Relaxed structures: Cu2GeTe3

Biaxial strain was applied to Cu2GeTe3 in the (010) plane. Positive strain is tensile. The atoms and the rest of the lattice relaxed, so that the only stress is the imposed one.

Cu2GeTe3 (Imm2), relaxed in r2SCAN+SOC:
{"group": "Imm2", "cell": {"a": 4.298, "b": 12.651, "c": 5.93}, "sites": [["Cu", "4d", 0, 0.3325, 0.9992], ["Ge", "2a", 0, 0, 0.9756], ["Te", "2b", 0, 0.5, 0.7552], ["Te", "4d", 0, 0.1728, 0.732]]}

Cu2GeTe3 (Imm2), -2% biaxial strain in the (010) plane, relaxed in r2SCAN:
{"group": "Imm2", "cell": {"a": 4.202, "b": 12.836, "c": 5.813}, "sites": [["Cu", "4d", 0, 0.3329, 0.005], ["Ge", "2a", 0, 0, 0.0275], ["Te", "2b", 0, 0.5, 0.2406], ["Te", "4d", 0, 0.1725, 0.2644]]}

Cu2GeTe3 (Imm2), -2% biaxial strain in the (010) plane, relaxed in PBEsol:
{"group": "Imm2", "cell": {"a": 4.181, "b": 12.764, "c": 5.748}, "sites": [["Cu", "4d", 0, 0.333, 0.0049], ["Ge", "2a", 0, 0, 0.027], ["Te", "2b", 0, 0.5, 0.2373], ["Te", "4d", 0, 0.174, 0.2663]]}

Cu2GeTe3 (Imm2), -2% biaxial strain in the (010) plane, relaxed in r2SCAN+SOC:
{"group": "Imm2", "cell": {"a": 4.212, "b": 12.841, "c": 5.811}, "sites": [["Cu", "4d", 0, 0.3329, 0.0047], ["Ge", "2a", 0, 0, 0.0271], ["Te", "2b", 0, 0.5, 0.2404], ["Te", "4d", 0, 0.1727, 0.265]]}

Cu2GeTe3 (Imm2), -2% biaxial strain in the (010) plane, relaxed in HSE06:
{"group": "Imm2", "cell": {"a": 4.191, "b": 12.871, "c": 5.866}, "sites": [["Cu", "4d", 0, 0.3331, 0.0049], ["Ge", "2a", 0, 0, 0.0299], ["Te", "2b", 0, 0.5, 0.2464], ["Te", "4d", 0, 0.1704, 0.2604]]}

Cu2GeTe3 (Imm2), -1% biaxial strain in the (010) plane, relaxed in r2SCAN:
{"group": "Imm2", "cell": {"a": 4.245, "b": 12.74, "c": 5.873}, "sites": [["Cu", "4d", 0, 0.3326, 0.003], ["Ge", "2a", 0, 0, 0.0261], ["Te", "2b", 0, 0.5, 0.2428], ["Te", "4d", 0, 0.1726, 0.266]]}

Cu2GeTe3 (Imm2), -1% biaxial strain in the (010) plane, relaxed in PBEsol:
{"group": "Imm2", "cell": {"a": 4.223, "b": 12.655, "c": 5.807}, "sites": [["Cu", "4d", 0, 0.3327, 0.0028], ["Ge", "2a", 0, 0, 0.0253], ["Te", "2b", 0, 0.5, 0.2397], ["Te", "4d", 0, 0.174, 0.2682]]}

Cu2GeTe3 (Imm2), -1% biaxial strain in the (010) plane, relaxed in r2SCAN+SOC:
{"group": "Imm2", "cell": {"a": 4.255, "b": 12.743, "c": 5.87}, "sites": [["Cu", "4d", 0, 0.3326, 0.0027], ["Ge", "2a", 0, 0, 0.0256], ["Te", "2b", 0, 0.5, 0.2426], ["Te", "4d", 0, 0.1727, 0.2666]]}

Cu2GeTe3 (Imm2), -1% biaxial strain in the (010) plane, relaxed in HSE06:
{"group": "Imm2", "cell": {"a": 4.233, "b": 12.778, "c": 5.926}, "sites": [["Cu", "4d", 0, 0.333, 0.0025], ["Ge", "2a", 0, 0, 0.0292], ["Te", "2b", 0, 0.5, 0.249], ["Te", "4d", 0, 0.1706, 0.2618]]}

Cu2GeTe3 (Imm2), +1% biaxial strain in the (010) plane, relaxed in r2SCAN:
{"group": "Imm2", "cell": {"a": 4.331, "b": 12.567, "c": 5.991}, "sites": [["Cu", "4d", 0, 0.3323, 0.9994], ["Ge", "2a", 0, 0, 0.0238], ["Te", "2b", 0, 0.5, 0.247], ["Te", "4d", 0, 0.1727, 0.2685]]}

Cu2GeTe3 (Imm2), +1% biaxial strain in the (010) plane, relaxed in PBEsol:
{"group": "Imm2", "cell": {"a": 4.309, "b": 12.458, "c": 5.924}, "sites": [["Cu", "4d", 0, 0.3322, 0.9989], ["Ge", "2a", 0, 0, 0.0226], ["Te", "2b", 0, 0.5, 0.2438], ["Te", "4d", 0, 0.1742, 0.2713]]}

Cu2GeTe3 (Imm2), +1% biaxial strain in the (010) plane, relaxed in r2SCAN+SOC:
{"group": "Imm2", "cell": {"a": 4.341, "b": 12.566, "c": 5.989}, "sites": [["Cu", "4d", 0, 0.3323, 0.9991], ["Ge", "2a", 0, 0, 0.0233], ["Te", "2b", 0, 0.5, 0.2468], ["Te", "4d", 0, 0.1729, 0.2692]]}

Cu2GeTe3 (Imm2), +1% biaxial strain in the (010) plane, relaxed in HSE06:
{"group": "Imm2", "cell": {"a": 4.319, "b": 12.613, "c": 6.046}, "sites": [["Cu", "4d", 0, 0.3329, 0.9983], ["Ge", "2a", 0, 0, 0.0282], ["Te", "2b", 0, 0.5, 0.2542], ["Te", "4d", 0, 0.1711, 0.2639]]}

Cu2GeTe3 (Imm2), +2% biaxial strain in the (010) plane, relaxed in r2SCAN:
{"group": "Imm2", "cell": {"a": 4.373, "b": 12.486, "c": 6.051}, "sites": [["Cu", "4d", 0, 0.3322, 0.9979], ["Ge", "2a", 0, 0, 0.0228], ["Te", "2b", 0, 0.5, 0.249], ["Te", "4d", 0, 0.1729, 0.2696]]}

Cu2GeTe3 (Imm2), +2% biaxial strain in the (010) plane, relaxed in PBEsol:
{"group": "Imm2", "cell": {"a": 4.351, "b": 12.365, "c": 5.982}, "sites": [["Cu", "4d", 0, 0.3321, 0.9971], ["Ge", "2a", 0, 0, 0.0215], ["Te", "2b", 0, 0.5, 0.2459], ["Te", "4d", 0, 0.1744, 0.2726]]}

Cu2GeTe3 (Imm2), +2% biaxial strain in the (010) plane, relaxed in r2SCAN+SOC:
{"group": "Imm2", "cell": {"a": 4.384, "b": 12.486, "c": 6.048}, "sites": [["Cu", "4d", 0, 0.3322, 0.0024], ["Ge", "2a", 0, 0, 0.9777], ["Te", "2b", 0, 0.5, 0.7512], ["Te", "4d", 0, 0.173, 0.7298]]}

Cu2GeTe3 (Imm2), +2% biaxial strain in the (010) plane, relaxed in HSE06:
{"group": "Imm2", "cell": {"a": 4.362, "b": 12.539, "c": 6.106}, "sites": [["Cu", "4d", 0, 0.3329, 0.9964], ["Ge", "2a", 0, 0, 0.0279], ["Te", "2b", 0, 0.5, 0.2568], ["Te", "4d", 0, 0.1713, 0.2647]]}

Cu2GeTe3 (Imm2), +2% biaxial strain in the (010) plane, other dimensions held, relaxed in r2SCAN:
{"group": "Imm2", "cell": {"a": 4.373, "b": 12.651, "c": 6.051}, "sites": [["Cu", "4d", 0, 0.3322, 0.9994], ["Ge", "2a", 0, 0, 0.0236], ["Te", "2b", 0, 0.5, 0.2476], ["Te", "4d", 0, 0.1725, 0.2684]]}

Cu2GeTe3 (Imm2), +2% biaxial strain in the (010) plane, other dimensions held, relaxed in PBEsol:
{"group": "Imm2", "cell": {"a": 4.351, "b": 12.555, "c": 5.982}, "sites": [["Cu", "4d", 0, 0.3321, 0.9991], ["Ge", "2a", 0, 0, 0.0223], ["Te", "2b", 0, 0.5, 0.244], ["Te", "4d", 0, 0.174, 0.2712]]}

Cu2GeTe3 (Imm2), +2% biaxial strain in the (010) plane, other dimensions held, relaxed in r2SCAN+SOC:
{"group": "Imm2", "cell": {"a": 4.384, "b": 12.651, "c": 6.048}, "sites": [["Cu", "4d", 0, 0.3322, 0.0009], ["Ge", "2a", 0, 0, 0.9769], ["Te", "2b", 0, 0.5, 0.7526], ["Te", "4d", 0, 0.1726, 0.731]]}

Cu2GeTe3 (Imm2), +2% biaxial strain in the (010) plane, other dimensions held, relaxed in HSE06:
{"group": "Imm2", "cell": {"a": 4.362, "b": 12.692, "c": 6.106}, "sites": [["Cu", "4d", 0, 0.3328, 0.9978], ["Ge", "2a", 0, 0, 0.0283], ["Te", "2b", 0, 0.5, 0.2557], ["Te", "4d", 0, 0.1707, 0.2636]]}
